Relaxed structures: CoPd8

One point defect at a time was put into CoPd8: Pd vacancy (next to 1 Co and 11 Pd); B interstitial. The perfect cell has 27 atoms. Its lattice was held, and the atoms relaxed.

CoPd8 (I4/mmm), spin-polarized, relaxed in r2SCAN:
{"group": "I4/mmm", "cell": {"a": 8.243, "c": 3.879}, "sites": [["Co", "2a", 0, 0, 0], ["Pd", "8h", 0.1633, 0.1633, 0.5], ["Pd", "8i", 0, 0.3296, 0]]}

A neutral Pd vacancy (next to 1 Co and 11 Pd) in CoPd8 (I4/mmm), 27-atom cell, spin-polarized, relaxed in r2SCAN:
{"group": "Imm2", "cell": {"a": 8.243, "b": 11.636, "c": 8.243}, "sites": [["Co", "2a", 0, 0, 0.9977], ["Co", "4d", 0, 0.3326, 0.0018], ["Pd", "2a", 0, 0, 0.6658], ["Pd", "4c", 0.1641, 0.5, 0.1628], ["Pd", "4c", 0.1659, 0.5, 0.8373], ["Pd", "4c", 0.1701, 0.5, 0.5], ["Pd", "4d", 0, 0.3317, 0.3285], ["Pd", "4d", 0, 0.3339, 0.6703], ["Pd", "8e", 0.1602, 0.162, 0.166], ["Pd", "8e", 0.1637, 0.1675, 0.8369], ["Pd", "8e", 0.1686, 0.1655, 0.4986]]}

A neutral Pd vacancy (next to 1 Co and 11 Pd) in CoPd8 (I4/mmm), 27-atom cell, spin-polarized, relaxed in PBEsol:
{"group": "Imm2", "cell": {"a": 8.171, "b": 11.492, "c": 8.171}, "sites": [["Co", "2a", 0, 0, 0.9982], ["Co", "4d", 0, 0.3323, 0.0009], ["Pd", "2a", 0, 0, 0.6688], ["Pd", "4c", 0.1635, 0.5, 0.1625], ["Pd", "4c", 0.1658, 0.5, 0.8376], ["Pd", "4c", 0.1702, 0.5, 0.4988], ["Pd", "4d", 0, 0.3313, 0.3278], ["Pd", "4d", 0, 0.334, 0.6698], ["Pd", "8e", 0.1598, 0.1608, 0.1657], ["Pd", "8e", 0.1636, 0.1684, 0.8375], ["Pd", "8e", 0.1683, 0.1649, 0.499]]}

A neutral B interstitial in CoPd8 (I4/mmm), 27-atom cell, spin-polarized, relaxed in r2SCAN:
{"group": "Imm2", "cell": {"a": 8.243, "b": 11.636, "c": 8.243}, "sites": [["B", "2b", 0, 0.5, 0.663], ["Co", "2a", 0, 0, 0.0016], ["Co", "4d", 0, 0.3317, 0.0035], ["Pd", "2a", 0, 0, 0.33], ["Pd", "2a", 0, 0, 0.6713], ["Pd", "4c", 0.163, 0.5, 0.164], ["Pd", "4c", 0.1695, 0.5, 0.8418], ["Pd", "4c", 0.1769, 0.5, 0.492], ["Pd", "4d", 0, 0.3264, 0.6691], ["Pd", "4d", 0, 0.3321, 0.3277], ["Pd", "8e", 0.1621, 0.1673, 0.1635], ["Pd", "8e", 0.1638, 0.1671, 0.8369], ["Pd", "8e", 0.1706, 0.1667, 0.5003]]}

A neutral B interstitial in CoPd8 (I4/mmm), 27-atom cell, spin-polarized, relaxed in PBEsol:
{"group": "Imm2", "cell": {"a": 8.171, "b": 11.492, "c": 8.171}, "sites": [["B", "2b", 0, 0.5, 0.6624], ["Co", "2a", 0, 0, 0.0019], ["Co", "4d", 0, 0.331, 0.0046], ["Pd", "2a", 0, 0, 0.3298], ["Pd", "2a", 0, 0, 0.6715], ["Pd", "4c", 0.1625, 0.5, 0.1633], ["Pd", "4c", 0.1695, 0.5, 0.8424], ["Pd", "4c", 0.178, 0.5, 0.4915], ["Pd", "4d", 0, 0.3257, 0.6691], ["Pd", "4d", 0, 0.3324, 0.3278], ["Pd", "8e", 0.1619, 0.1672, 0.1632], ["Pd", "8e", 0.1633, 0.1673, 0.8372], ["Pd", "8e", 0.1709, 0.1667, 0.5001]]}
